Crystal record: Sc4SbP2S (Cmmm)

This crystal was derived from Sc4Sb3S (Cmmm) by replacing 66.7% of the Sb by P in an ordered pattern.

Method
We optimised the atoms and lattice with plane-wave r2SCAN in our DFT code, keeping the symmetry. For comparison we relaxed it with the hybrid HSE06 (our DFT code), PBEsol (our DFT code) and the machine-learned potential PET-MAD-S 1.6.

Computing times, on virtual CPUs of a shared AMD EPYC server
Method | k-points | One run
r2SCAN (our DFT code) | 6×6×10 | 62 s on 1 CPU
PBEsol (our DFT code) | 6×6×10 | 42 s on 1 CPU
LAK (VASP) | 6×6×10 | not given
HSE06 (our DFT code) | 5×5×8 | 47 s on 4 CPUs
PET-MAD-S 1.6 | n/a | under 1 s on 1 CPU
One run is the wall time to compute the 8-atom cell from scratch, at fixed geometry with those k-points, plus any analysis of its bands, orbitals and charges, which differs between methods.

The formation energy's elemental references include orthorhombic P and the S8 molecule. HSE06 tends to make a metal's bands too wide and its moments too large, so a GGA is often nearer to measurement. The density of states is a broadened average over interpolated bands, and can be 20% or more from the value at the Fermi level itself.

Properties
Property | r2SCAN | HSE06 | PBEsol | PET-MAD-S 1.6
Formation energy (eV/atom) | −1.640 | −1.611 | −1.498 | −1.615
Volume per atom (Å³) | 20.05 | 19.87 | 19.29 | 20.12
Bulk modulus (GPa) | 93 | 95 | 96 | 85
Density of states within 0.4 eV of E_F (states/eV per atom) | 0.27 | 0.22 | 0.29 | n/a
Shear modulus (GPa) | 63 | 64 | 60 | 61
Debye temperature from elasticity (K) | 475 | 478 | 463 | 469

It has no band gap in r2SCAN, and the states at the Fermi level are mainly Sc d. It has none in HSE06 either.

Stability
At 0 K, PBEsol finds no imaginary vibration at the zone centre. Its r2SCAN energy of mixing from Sc4Sb3S and Sc4P3S in the Cmmm structure is +59 meV/atom.

Structure
The crystal is orthorhombic (Cmmm). Its primitive cell in extended XYZ format, in Å:
8
Lattice="3.8549 -5.4321 0 3.8549 5.4321 0 0 0 3.8307" pbc="T T T"
S 0 0 1.915
Sc 1.808 0 0
Sc 5.902 0 0
Sc 3.855 -2.793 1.915
Sc 3.855 2.793 1.915
Sb 3.855 0 1.915
P 1.927 2.716 0
P 1.927 -2.716 0